Relaxed structures: Co2MnGa

In Co2MnGa, one Ga atom in 8 was replaced by Ti or Ru. All runs used one cell of 32 atoms, in which the atoms and the lattice relaxed.

Ti substituting for Ga in Co2MnGa (Fm-3m), 1 in 8, spin-polarized, relaxed in PBEsol (VASP):
{"group": "Fm-3m", "cell": {"a": 11.293}, "sites": [["Co", "32f", 0.1241, 0.1241, 0.3759], ["Co", "32f", 0.1252, 0.1252, 0.1252], ["Ga", "4a", 0, 0, 0], ["Ga", "24d", 0, 0.25, 0.25], ["Mn", "8c", 0.25, 0.25, 0.25], ["Mn", "24e", 0, 0, 0.2482], ["Ti", "4b", 0, 0, 0.5]]}

Ti substituting for Ga in Co2MnGa (Fm-3m), 1 in 8, spin-polarized, relaxed in rVV10 (our DFT code):
{"group": "Fm-3m", "cell": {"a": 11.508}, "sites": [["Co", "32f", 0.1241, 0.1241, 0.3759], ["Co", "32f", 0.1253, 0.1253, 0.1253], ["Ga", "4a", 0, 0, 0], ["Ga", "24d", 0, 0.25, 0.25], ["Mn", "8c", 0.25, 0.25, 0.25], ["Mn", "24e", 0, 0, 0.2484], ["Ti", "4b", 0, 0, 0.5]]}

Ti substituting for Ga in Co2MnGa (Fm-3m), 1 in 8, spin-polarized, relaxed in r2SCAN (our DFT code) (doubtful):
{"group": "Fm-3m", "cell": {"a": 11.396}, "sites": [["Co", "32f", 0.1242, 0.1242, 0.3758], ["Co", "32f", 0.1251, 0.1251, 0.1251], ["Ga", "4a", 0, 0, 0], ["Ga", "24d", 0, 0.25, 0.25], ["Mn", "8c", 0.25, 0.25, 0.25], ["Mn", "24e", 0, 0, 0.2484], ["Ti", "4b", 0, 0, 0.5]]}

Ru substituting for Ga in Co2MnGa (Fm-3m), 1 in 8, spin-polarized, relaxed in PBEsol (VASP):
{"group": "Fm-3m", "cell": {"a": 11.306}, "sites": [["Co", "32f", 0.1236, 0.1236, 0.3764], ["Co", "32f", 0.1252, 0.1252, 0.1252], ["Ga", "4a", 0, 0, 0], ["Ga", "24d", 0, 0.25, 0.25], ["Mn", "8c", 0.25, 0.25, 0.25], ["Mn", "24e", 0, 0, 0.2478], ["Ru", "4b", 0, 0, 0.5]]}

Ru substituting for Ga in Co2MnGa (Fm-3m), 1 in 8, spin-polarized, relaxed in rVV10 (our DFT code):
{"group": "Fm-3m", "cell": {"a": 11.523}, "sites": [["Co", "32f", 0.1238, 0.1238, 0.3762], ["Co", "32f", 0.1252, 0.1252, 0.1252], ["Ga", "4a", 0, 0, 0], ["Ga", "24d", 0, 0.25, 0.25], ["Mn", "8c", 0.25, 0.25, 0.25], ["Mn", "24e", 0, 0, 0.2476], ["Ru", "4b", 0, 0, 0.5]]}

Ru substituting for Ga in Co2MnGa (Fm-3m), 1 in 8, spin-polarized, relaxed in r2SCAN (our DFT code):
{"group": "Fm-3m", "cell": {"a": 11.412}, "sites": [["Co", "32f", 0.1237, 0.1237, 0.3763], ["Co", "32f", 0.1251, 0.1251, 0.1251], ["Ga", "4a", 0, 0, 0], ["Ga", "24d", 0, 0.25, 0.25], ["Mn", "8c", 0.25, 0.25, 0.25], ["Mn", "24e", 0, 0, 0.2477], ["Ru", "4b", 0, 0, 0.5]]}
